NbTiMo4 (P3m1)

NbTiMo4 was derived from NbWMo4 (P3m1; itself made from Mo by substitution) by replacing W by Ti.

How was it computed?
Structure relaxed by r2SCAN in a DFT program. Relaxed separately: the hybrid HSE06.

Computing times, on virtual CPUs of a shared AMD EPYC server
Method | k-points | One run
r2SCAN | 10×10×7 | 70 s on 1 CPU
r2SCAN+SOC | 10×10×7 | 2.7 min on 1 CPU
HSE06 | 8×8×6 | 1.8 min on 4 CPUs
HISS | 8×8×6 | 92 s on 4 CPUs
One run is the wall time to compute the 6-atom cell from scratch, at fixed geometry with those k-points, plus any analysis of its bands, orbitals and charges, which differs between methods.

The plasma energy is the unscreened one, from the bands' slopes on the Fermi surface, which was sampled on a fine grid of its own, and not on the k-mesh. It is not the plasmon's energy, which is shifted by transitions between bands. Among metals that have been measured, Drude fits to optical data mostly come within 10% of such values for simple and noble metals. They are up to about 40% lower for transition metals and their compounds, and lower still for strongly correlated ones. The mean over directions is a root mean square. The resistivity is only the part that phonons cause in a perfect, ordered crystal, by the Boltzmann equation with harmonic phonons and no thermal expansion. In tests, half of 74 compounds measured 1.1 to 2 times r2SCAN's value, or 1.2 to 2.1 times PBEsol's, in part from their defects. A quarter measured more, carbides often several times as much, and a few about a third less than was computed. The mean over directions is the inverse of the mean conductivity, and is near a polycrystal's value. HSE06 tends to make a metal's bands too wide and its moments too large, so a GGA is often nearer to measurement.

What does the calculation predict?
Method | Formation energy (eV/atom) | Volume per atom (Å³) | Resistivity from phonons at 300 K (mean over directions), in μΩ cm | Drude plasma energy (mean over directions), in eV
r2SCAN | −0.090 | 15.95 | 9.95 | 6.13
HSE06 | −0.067 | 15.72 | n/a | n/a

It has no band gap in r2SCAN, and the states at the Fermi level are mainly Mo d and Ti d. It has none in HSE06 or HISS either.

What is known of its stability?
At 0 K, r2SCAN finds no imaginary vibration in a supercell of 108 atoms.

Where are the atoms?
The crystal is trigonal (P3m1). Its primitive cell in fractional coordinates:
a, b, c = 4.502, 4.502, 5.45 Å; α, β, γ = 90°, 90°, 120°
Nb 0.6667 0.3333 0.3291
Mo 0 0 0.0001
Mo 0.3333 0.6667 0.1675
Mo 0.3333 0.6667 0.67
Mo 0.6667 0.3333 0.8287
Ti 0 0 0.5046